Crystal record: HfTa2V3C6 (P4mm)

This crystal was derived from HfTa2Nb3C6 (P4mm; itself made from TaC by substitution) by replacing Nb by V.

Method
The geometry is from r2SCAN (our DFT code, 500 eV cutoff) under symmetry constraints. Single-point runs followed with the hybrid HSE06 (our DFT code). Values from PBEsol (our DFT code) follow a separate relaxation.

Computing times, on virtual CPUs of a shared AMD EPYC server
Method | k-points | One run
r2SCAN (our DFT code) | 10×10×3 | 70 s on 1 CPU
r2SCAN (GPAW) | 10×10×3 | not given
PBEsol (our DFT code) | 10×10×3 | 45 s on 1 CPU
SCAN+rVV10 (VASP) | 10×10×3 | not given
SCAN (VASP) | 10×10×3 | not given
HSE06 (our DFT code) | 10×10×3 | 86 s on 6 CPUs
HSE03+SOC (our DFT code) | 10×10×3 | 3.2 min on 16 CPUs
One run is the wall time to compute the 12-atom cell from scratch, at fixed geometry with those k-points, plus any analysis of its bands, orbitals and charges, which differs between methods.

The formation energy's elemental references include diamond-cubic C. HSE06 tends to make a metal's bands too wide and its moments too large, so a GGA is often nearer to measurement. The density of states is a broadened average over interpolated bands, and can be 20% or more from the value at the Fermi level itself.

Structure
Tetragonal, P4mm (No. 99), with a = 3.094 Å, c = 13.016 Å
C 1a (0, 0, 0.1647), 1b (1/2, 1/2, 0.3339), 1a (0, 0, 0.4984), 1b (1/2, 1/2, 0.6720), 1a (0, 0, 0.8396), 1b (1/2, 1/2, 0.9917)
V 1a (0, 0, 0.9934), 1a (0, 0, 0.3309), 1b (1/2, 1/2, 0.8401)
Hf 1b (1/2, 1/2, 0.1630)
Ta 1b (1/2, 1/2, 0.4966), 1a (0, 0, 0.6757)

Properties
Property | Method and value
Formation energy (eV/atom) | r2SCAN gives −0.637, PBEsol gives −0.562
Volume per atom (Å³) | r2SCAN gives 10.38, PBEsol gives 10.18
Bulk modulus (GPa) | PBEsol gives 303
Density of states within 0.4 eV of E_F (states/eV per atom) | r2SCAN gives 0.51, HSE06 gives 0.41, PBEsol gives 0.51

It has no band gap in r2SCAN, and the states at the Fermi level are mainly V d. It has none in HSE06 or HSE03+SOC either.

Stability
At 0 K, PBEsol finds an imaginary vibration in a supercell of 384 atoms, which may only come from too few k-points.